Relaxed structures: AlBN2

Films of AlBN2 with (11-20) faces were cut to different thicknesses. Each has the bulk's composition, and bare surfaces. Indices refer to the conventional cell of the ordered crystal (R3m). On the cubic axes of the simpler crystal in which B and Al aren't told apart, (11-20) is of the type {110}. The in-plane lattice was held at the bulk's, and all atoms relaxed.

The (11-20) surface of AlBN2 (R3m), 4.3 Å film, relaxed in r2SCAN (VASP):
12
Lattice="4.939 -0.008 0 -1.6397 4.6604 0 0 0 15.8468" pbc="T T F"
N 2.684 1.799 6.397
Al 2.433 0.03 6.522
N -0.837 3.918 6.632
B 3.902 2.456 6.782
N -0.089 1.665 7.923
Al 1.667 2.301 7.923
N 1.848 4.109 7.923
B 3.298 4.591 7.923
B 3.902 2.456 9.064
N -0.837 3.918 9.215
Al 2.433 0.03 9.325
N 2.684 1.799 9.45

The (11-20) surface of AlBN2 (R3m), 5.7 Å film, relaxed in r2SCAN (VASP):
16
Lattice="4.939 -0.008 0 -1.6397 4.6604 0 0 0 17.2701" pbc="T T F"
N 2.718 1.813 6.291
Al 2.302 0.104 6.505
B 3.98 2.356 6.743
N -0.864 3.856 6.711
B 4.757 0.074 7.34
N 0.077 1.543 7.364
Al 1.723 2.348 7.753
N 1.794 4.182 7.831
N 2.613 1.851 9.439
Al 2.543 0.018 9.517
B 3.937 2.404 9.93
N -0.743 3.873 9.906
B 4.8 0.025 10.527
N -0.044 1.526 10.559
Al 1.482 2.434 10.765
N 1.898 4.144 10.979

The (11-20) surface of AlBN2 (R3m), 7.1 Å film, relaxed in r2SCAN (VASP):
20
Lattice="4.939 -0.008 0 -1.6397 4.6604 0 0 0 18.6935" pbc="T T F"
N 2.717 1.817 6.375
Al 2.424 0.059 6.52
N -0.816 3.926 6.77
B 3.921 2.444 6.89
Al 1.652 2.316 7.819
N 1.826 4.117 7.871
N -0.112 1.694 7.954
B 3.277 4.581 7.961
N 2.585 1.794 9.347
B 4.041 2.288 9.347
N -0.954 4.048 9.347
Al 0.845 4.631 9.347
N -0.112 1.694 10.74
B 3.277 4.581 10.733
N 1.826 4.117 10.823
Al 1.652 2.316 10.874
B 3.921 2.444 11.803
N -0.816 3.926 11.923
Al 2.424 0.059 12.173
N 2.717 1.817 12.318

The (11-20) surface of AlBN2 (R3m), 8.5 Å film, relaxed in r2SCAN (VASP):
24
Lattice="4.939 -0.008 0 -1.6397 4.6604 0 0 0 20.1169" pbc="T T F"
N 2.74 1.822 6.354
Al 2.424 0.069 6.515
N -0.802 3.922 6.816
B 3.946 2.427 6.902
Al 1.664 2.328 7.783
N -0.083 1.669 7.916
N 1.824 4.125 7.864
B 3.267 4.61 7.944
N 2.587 1.792 9.307
Al 0.824 4.634 9.335
B 4.023 2.295 9.424
N -0.964 4.039 9.423
N -0.144 1.709 10.693
B 3.203 4.625 10.692
Al 1.644 2.304 10.782
N 1.767 4.122 10.81
B 4.087 2.28 12.173
N -0.903 3.999 12.201
Al 2.484 -0.002 12.334
N 2.644 1.795 12.253
B 4.766 0.096 13.215
N 0.018 1.592 13.3
Al 1.604 2.399 13.602
N 1.92 4.152 13.763
